Relaxed structures: K2AgBi

A uniaxial stress strained K2AgBi along [100]. Positive strain is tensile. The atoms and the rest of the lattice relaxed, so that the only stress is the imposed one.

K2AgBi (Cmcm), -1.5% uniaxial strain along [100], relaxed in PBE (Quantum ESPRESSO):
{"group": "Cmcm", "cell": {"a": 10.625, "b": 8.5, "c": 6.484}, "sites": [["Ag", "4b", 0, 0.5, 0], ["Bi", "4c", 0, 0.2283, 0.25], ["K", "8g", 0.1741, 0.1528, 0.75]]}

K2AgBi (Cmcm), -0.75% uniaxial strain along [100], relaxed in PBE (Quantum ESPRESSO):
{"group": "Cmcm", "cell": {"a": 10.706, "b": 8.489, "c": 6.478}, "sites": [["Ag", "4b", 0, 0.5, 0], ["Bi", "4c", 0, 0.2279, 0.25], ["K", "8g", 0.174, 0.1536, 0.75]]}

K2AgBi (Cmcm), +0.75% uniaxial strain along [100], relaxed in PBE (Quantum ESPRESSO):
{"group": "Cmcm", "cell": {"a": 10.868, "b": 8.468, "c": 6.467}, "sites": [["Ag", "4b", 0, 0.5, 0], ["Bi", "4c", 0, 0.2272, 0.25], ["K", "8g", 0.1735, 0.1555, 0.75]]}

K2AgBi (Cmcm), +1.5% uniaxial strain along [100], relaxed in PBE (Quantum ESPRESSO):
{"group": "Cmcm", "cell": {"a": 10.949, "b": 8.454, "c": 6.465}, "sites": [["Ag", "4b", 0, 0.5, 0], ["Bi", "4c", 0, 0.2268, 0.25], ["K", "8g", 0.1732, 0.1566, 0.75]]}

K2AgBi (Cmcm), +1.5% uniaxial strain along [100], other dimensions held, relaxed in PBE (Quantum ESPRESSO):
{"group": "Cmcm", "cell": {"a": 10.949, "b": 8.479, "c": 6.473}, "sites": [["Ag", "4b", 0, 0.5, 0], ["Bi", "4c", 0, 0.2275, 0.25], ["K", "8g", 0.1732, 0.1563, 0.75]]}
